Monoclinic RbVI6 from first principles

RbVI6 was modelled from RbVCl6 (C2/m) by replacing Cl by I.

The geometry is from PBEsol (our DFT code, 420 eV cutoff) under symmetry constraints. Values from the machine-learned potential PET-OMat-S follow a separate relaxation.

Computing times, on virtual CPUs of a shared AMD EPYC server
Method | k-points | One run
PBEsol (our DFT code) | 7×7×6 | 2.7 min on 2 CPUs
TM (VASP) | 7×7×6 | not given
r2SCAN (our DFT code) | 7×7×6 | 1.8 min on 4 CPUs
PET-OMat-S | n/a | under 1 s on 1 CPU
One run is the wall time to compute the 8-atom cell from scratch, at fixed geometry with those k-points, plus any analysis of its bands, orbitals and charges, which differs between methods.

A machine-learned potential finds that this structure, once disturbed, distorts and gains at least 45 meV per atom. PBEsol often misses the gap of magnetic compounds like this one. The formation energy's elemental references include the I2 molecule. The density of states is a broadened average over interpolated bands, and can be 20% or more from the value at the Fermi level itself. Bulk RbVI6 was computed with parallel spins. At its relaxed geometry under PBEsol, the lower of two antiparallel starts ends within 15 meV per magnetic atom, so the true order is left open.

Property | PBEsol | PET-OMat-S
Formation energy (eV/atom) | −0.776 | −0.689
Spin moment per atom (μB) | 0.11 | n/a
Volume per atom (Å³) | 39.58 | 44.49
Density of states at E_F (states/eV per atom) | 0.84 | n/a

It has no band gap in PBEsol, and the states at the Fermi level are mainly I p and V d. r2SCAN in our DFT code disagrees on the density of states at E_F, giving 0.42 states/eV per atom. Local-orbital LDA in the program CP2K has no result, as it didn't converge within the allowed steps. The hybrid HSE06 in our DFT code has no result, as its relaxation didn't settle in 14 steps.

At 0 K, PBEsol finds no imaginary vibration at the zone centre, though r2SCAN in our DFT code finds almost no stiffness against one strain.

The crystal is monoclinic (C2/m). Its primitive cell in POSCAR format:
RbVI6
1.0
-3.3382 -4.6587 -3.5894
-3.3382 -4.6587 3.5894
-2.7471 9.3808 0
I V Rb
6 1 1
Direct
0.2687 0.2687 0.5004
0.7313 0.7313 0.4996
0.8906 0.3751 0.7519
0.1094 0.6249 0.2481
0.6249 0.1094 0.2481
0.3751 0.8906 0.7519
0.5 0.5 0.5
0 0 0